Monoclinic LuSbS4 from first principles

LuSbS4 was modelled from LuNbO4 (C2/c) by replacing O by S, then replacing Nb by Sb.

r2SCAN: meta-GGA DFT, gave the structure
HSE06: hybrid DFT, relaxed for itself
PBEsol: plane-wave DFT, relaxed for itself
SevenNet-0: machine-learned potential, relaxed for itself

Computing times, on virtual CPUs of a shared AMD EPYC server
Method | k-points | One run
r2SCAN | 6×6×7 | 2.5 min on 1 CPU
PBEsol | 6×6×7 | 98 s on 1 CPU
HSE06 | 6×6×7 | 73 s on 12 CPUs
SevenNet-0 | n/a | under 1 s on 1 CPU
One run is the wall time to compute the 12-atom cell from scratch, at fixed geometry with those k-points, plus any analysis of its bands, orbitals and charges, which differs between methods.

The cell's proportions changed by 29% as it relaxed. To within 0.02 Å, the relaxed crystal has the higher symmetry I41/a. In a test of crystals so near a higher symmetry, about one in twenty had stopped over 1 meV per atom short of its minimum. Spin-orbit coupling is left out of the properties listed below, though the crystal holds Sb. The formation energy's elemental references include the S8 molecule. The density of states is a broadened average over interpolated bands, and can be 20% or more from the value at the Fermi level itself.

The crystal is monoclinic, C2/c (No. 15), with a = 8.771 Å, b = 13.970 Å, c = 6.203 Å, β = 135.0°. Its sites are S 8f (0.186, 0.2858, 0.165), 8f (0.229, 0.0357, 0.293); Sb 4e (0, 0.3752, 1/4); Lu 4e (0, 0.1251, 3/4).

Property | Method and value
Band gap (eV) | r2SCAN gives 0.24, HSE06 gives 0.91, PBEsol gives 0.00
Formation energy (eV/atom) | r2SCAN gives −0.952, HSE06 gives −0.880, PBEsol gives −0.824, SevenNet-0 gives −0.806
Volume per atom (Å³) | r2SCAN gives 22.40, HSE06 gives 22.34, PBEsol gives 21.65, SevenNet-0 gives 22.48
Bulk modulus (GPa) | PBEsol gives 76, SevenNet-0 gives 62
Density of states within 0.4 eV of E_F (states/eV per atom) | PBEsol gives 0.25
Shear modulus (GPa) | PBEsol gives 20, SevenNet-0 gives 15
Debye temperature from elasticity (K) | PBEsol gives 232, SevenNet-0 gives 204

r2SCAN+SOC in a DFT program has no result, as its electronic state failed the program's own checks.

At 0 K, r2SCAN finds no imaginary vibration at the zone centre.